Relaxed structures: TiTa2Ge3Si3

The amount of Hf in TiTa2Ge3Si3 was varied, by putting it in place of one Ta atom in cells of 27 and 18 atoms. In each cell the atoms and the lattice relaxed.

TiTa2Ge3Si3 (C2), relaxed in PBEsol (VASP):
{"group": "C2", "cell": {"a": 4.815, "b": 8.366, "c": 6.657, "beta": 90.13}, "sites": [["Ge", "2a", 0, 0.1741, 0], ["Ge", "4c", 0.2485, 0.4141, 0.6699], ["Si", "2a", 0, 0.4932, 0], ["Si", "4c", 0.2467, 0.2527, 0.3316], ["Ta", "4c", 0.2469, 0.584, 0.3343], ["Ti", "2a", 0, 0.8311, 0]]}

Hf substituting for Ta in TiTa2Ge3Si3 (C2), 16.7% Hf, relaxed in r2SCAN (VASP):
27
Lattice="2.4223 4.2288 -6.684 2.4178 -4.2252 -6.6833 -4.8672 -0.0021 -6.6937" pbc="T T T"
Ta -1.254 -0.714 -15.613
Ge 1.194 0.736 -15.557
Si -1.261 2.09 -15.6
Ti -2.445 -2.793 -13.375
Ge -0.019 -1.47 -13.372
Si -2.44 0.067 -13.379
Si 2.405 0.074 -13.369
Ti -0.018 1.455 -13.372
Si -1.204 -2.116 -11.159
Ge -1.241 0.721 -11.166
Ge 3.599 0.74 -11.16
Si 1.256 2.07 -11.153
Ta 1.221 -0.719 -11.134
Hf -1.21 3.515 -11.139
Si 1.184 -2.141 -8.905
Ta -1.245 -0.715 -8.922
Ge -3.653 0.72 -8.905
Ge 1.214 0.723 -8.898
Si -1.243 2.078 -8.879
Ta 1.171 3.507 -8.924
Ge -0.003 -1.477 -6.686
Si -2.43 0.072 -6.718
Ti -0.007 1.435 -6.689
Ge 2.409 2.748 -6.704
Ta 1.236 -0.711 -4.455
Ge -1.227 0.732 -4.48
Si 1.213 2.071 -4.461

Hf substituting for Ta in TiTa2Ge3Si3 (C2), 16.7% Hf, relaxed in PBEsol (VASP):
27
Lattice="2.4087 4.2056 -6.6703 2.4057 -4.2023 -6.6692 -4.84 -0.0008 -6.6792" pbc="T T T"
Ta -1.244 -0.708 -15.58
Si -1.248 2.081 -15.564
Ge 1.186 0.73 -15.523
Ti -2.431 -2.78 -13.347
Ge -0.017 -1.452 -13.343
Si -2.427 0.057 -13.35
Si 2.394 0.062 -13.341
Ti -0.017 1.444 -13.343
Si -1.202 -2.104 -11.139
Ta 1.213 -0.713 -11.109
Ge -1.23 0.717 -11.144
Ge 3.585 0.735 -11.139
Si 1.243 2.061 -11.132
Hf -1.205 3.497 -11.114
Si 1.183 -2.128 -8.884
Ta -1.234 -0.709 -8.905
Ge -3.635 0.717 -8.885
Ge 1.205 0.719 -8.876
Si -1.231 2.07 -8.858
Ta 1.167 3.49 -8.907
Ge -0.004 -1.458 -6.672
Si -2.417 0.061 -6.703
Ti -0.006 1.424 -6.674
Ge 2.398 2.746 -6.69
Ge -1.216 0.726 -4.473
Si 1.203 2.064 -4.456
Ta 1.227 -0.706 -4.444

Hf substituting for Ta in TiTa2Ge3Si3 (C2), 25% Hf, relaxed in r2SCAN (VASP):
18
Lattice="-4.8671 -0.0038 -0.0058 -2.4302 4.2317 -0.0032 -0.0158 0.0009 -13.4021" pbc="T T T"
Ge -1.265 0.745 -11.189
Si -3.63 2.083 -11.18
Hf -6.086 3.522 -11.165
Ge -3.659 0.729 -8.892
Si -1.235 2.084 -8.891
Ta -3.673 3.519 -8.929
Si -2.443 0.064 -6.7
Ti -4.872 1.426 -6.683
Ge -2.439 2.748 -6.697
Ge -1.238 0.731 -4.488
Si -3.628 2.084 -4.48
Ta -6.069 3.516 -4.47
Ta -3.663 3.518 -2.266
Ge -3.641 0.725 -2.23
Si -1.235 2.093 -2.236
Si -2.424 0.058 -0.035
Ti -4.864 1.425 -0.029
Ge -2.434 2.759 -0.027

Hf substituting for Ta in TiTa2Ge3Si3 (C2), 25% Hf, relaxed in PBEsol (VASP):
18
Lattice="-4.8386 -0.0031 -0.0051 -2.4167 4.2068 -0.0028 -0.0137 0.0007 -13.3817" pbc="T T T"
Ge -1.249 0.737 -11.173
Si -3.616 2.075 -11.167
Hf -6.051 3.503 -11.146
Ge -3.638 0.725 -8.877
Si -1.222 2.073 -8.877
Ta -3.649 3.499 -8.917
Si -2.427 0.051 -6.689
Ti -4.843 1.416 -6.673
Ge -2.424 2.744 -6.687
Ge -1.224 0.725 -4.484
Si -3.612 2.076 -4.477
Ta -6.035 3.497 -4.461
Ta -3.641 3.499 -2.263
Ge -3.623 0.72 -2.223
Si -1.224 2.083 -2.228
Si -2.41 0.045 -0.032
Ti -4.836 1.415 -0.026
Ge -2.421 2.752 -0.025
